Relaxed structures: MoVS3Se

One point defect at a time was put into MoVS3Se: S vacancy (site 2 of 3); Mo-on-V antisite (next to 2 S and 4 Se); S-on-Se antisite. The perfect cell has 24 atoms. Its lattice was held, and the atoms relaxed.

A neutral S vacancy (site 2 of 3) in MoVS3Se (Pmm2), 24-atom cell, relaxed in r2SCAN+D3(BJ):
23
Lattice="-6.3998 0 0 3.1999 0 5.5568 0 12.1978 0" pbc="T T T"
S -3.198 1.549 0.87
S -0.002 1.549 0.87
V -3.062 6.147 0.885
V -0.138 6.147 0.885
S -3.202 10.671 0.871
S 0.002 10.671 0.871
Mo -4.8 0.015 1.757
Mo -1.6 0.009 1.757
S -4.8 7.148 1.809
S -1.6 7.666 1.834
S -1.6 4.629 1.872
Se -1.6 1.602 3.711
Se 1.6 1.609 3.708
Se -1.6 10.616 3.711
Se 1.6 10.613 3.704
Mo -1.6 6.138 3.755
Mo 1.6 6.082 3.831
V -3.205 0.011 4.681
V 0.005 0.011 4.681
S -3.18 4.587 4.72
S -0.02 4.587 4.72
S -3.242 7.656 4.679
S 0.042 7.656 4.679

A neutral S vacancy (site 2 of 3) in MoVS3Se (Pmm2), 24-atom cell, relaxed in rVV10:
23
Lattice="-6.4958 0 0 3.2479 0 5.6399 0 12.323 0" pbc="T T T"
S -3.245 1.574 0.878
S -0.003 1.574 0.878
V -3.107 6.205 0.908
V -0.141 6.205 0.908
S -3.25 10.779 0.879
S 0.002 10.779 0.879
Mo -4.872 0.02 1.78
Mo -1.624 0.013 1.779
S -4.872 7.207 1.845
S -1.624 4.666 1.908
S -1.624 7.748 1.868
Se -1.624 1.639 3.759
Se 1.624 1.649 3.757
Mo -1.624 6.2 3.816
Se -1.624 10.71 3.76
Se 1.624 10.707 3.752
Mo 1.624 6.142 3.899
V -3.254 0.015 4.74
V 0.006 0.015 4.74
S -3.227 4.625 4.796
S -0.021 4.625 4.796
S -3.286 7.739 4.755
S 0.038 7.739 4.755

A neutral Mo-on-V antisite (next to 2 S and 4 Se) in MoVS3Se (Pmm2), 24-atom cell, relaxed in r2SCAN+D3(BJ):
{"group": "Amm2", "cell": {"a": 12.198, "b": 6.4, "c": 11.114}, "sites": [["Mo", "2a", 0, 0, 0.4203], ["Mo", "4d", 0, 0.2489, 0.1613], ["Mo", "4e", 0.5, 0.25, 0.3333], ["S", "4c", 0.1251, 0, 0.0792], ["S", "4c", 0.1272, 0, 0.583], ["S", "4c", 0.3771, 0, 0.4207], ["S", "4c", 0.3773, 0, 0.9209], ["S", "8f", 0.3786, 0.25, 0.1641], ["Se", "8f", 0.1342, 0.2454, 0.8335], ["V", "2a", 0, 0, 0.9208], ["V", "2b", 0.5, 0, 0.0857], ["V", "2b", 0.5, 0, 0.5857]]}

A neutral Mo-on-V antisite (next to 2 S and 4 Se) in MoVS3Se (Pmm2), 24-atom cell, relaxed in rVV10:
{"group": "Amm2", "cell": {"a": 12.323, "b": 6.496, "c": 11.28}, "sites": [["Mo", "2a", 0, 0, 0.4198], ["Mo", "4d", 0, 0.2493, 0.1612], ["Mo", "4e", 0.5, 0.25, 0.3338], ["S", "4c", 0.1255, 0, 0.079], ["S", "4c", 0.1278, 0, 0.5827], ["S", "4c", 0.3765, 0, 0.421], ["S", "4c", 0.3767, 0, 0.9212], ["S", "8f", 0.3781, 0.25, 0.1645], ["Se", "8f", 0.1356, 0.2455, 0.8332], ["V", "2a", 0, 0, 0.9203], ["V", "2b", 0.5, 0, 0.0858], ["V", "2b", 0.5, 0, 0.5858]]}

A neutral S-on-Se antisite in MoVS3Se (Pmm2), 24-atom cell, relaxed in r2SCAN+D3(BJ):
24
Lattice="-6.3998 0 0 3.1999 0 5.5568 0 12.1978 0" pbc="T T T"
S -3.213 1.553 0.893
S 0.013 1.553 0.893
V -3.2 6.087 0.946
V 0 6.087 0.946
S -3.213 10.705 0.891
S 0.013 10.705 0.891
Mo -4.8 0.028 1.845
Mo -1.6 0.031 1.769
S -4.8 4.605 1.819
S -1.6 4.606 1.818
S -4.8 7.566 1.816
S -1.6 7.567 1.817
S 1.6 1.49 3.737
Se -1.6 1.609 3.733
Mo -1.6 6.087 3.698
Mo 1.6 6.088 3.698
Se -1.6 10.645 3.73
Se 1.6 10.557 3.735
V -3.262 0.032 4.666
V 0.062 0.032 4.666
S -3.201 4.587 4.668
S 0.001 4.587 4.668
S -3.199 7.585 4.67
S -0.001 7.585 4.67

A neutral S-on-Se antisite in MoVS3Se (Pmm2), 24-atom cell, relaxed in rVV10:
24
Lattice="-6.4958 0 0 3.2479 0 5.6399 0 12.323 0" pbc="T T T"
S -3.258 1.582 0.905
S 0.01 1.582 0.905
S -3.258 10.804 0.903
S 0.01 10.804 0.903
V -3.248 6.15 0.959
V 0 6.15 0.959
Mo -1.624 0.034 1.792
S -4.872 4.645 1.849
S -1.624 4.647 1.849
S -4.872 7.649 1.846
S -1.624 7.651 1.848
Mo -4.872 0.029 1.858
S 1.624 1.501 3.788
Se -1.624 1.645 3.785
Mo -1.624 6.15 3.758
Mo 1.624 6.151 3.757
Se -1.624 10.738 3.783
Se 1.624 10.655 3.785
V -3.301 0.035 4.744
V 0.053 0.035 4.744
S -3.249 4.625 4.738
S 0.001 4.625 4.738
S -3.247 7.671 4.741
S -0.001 7.671 4.741
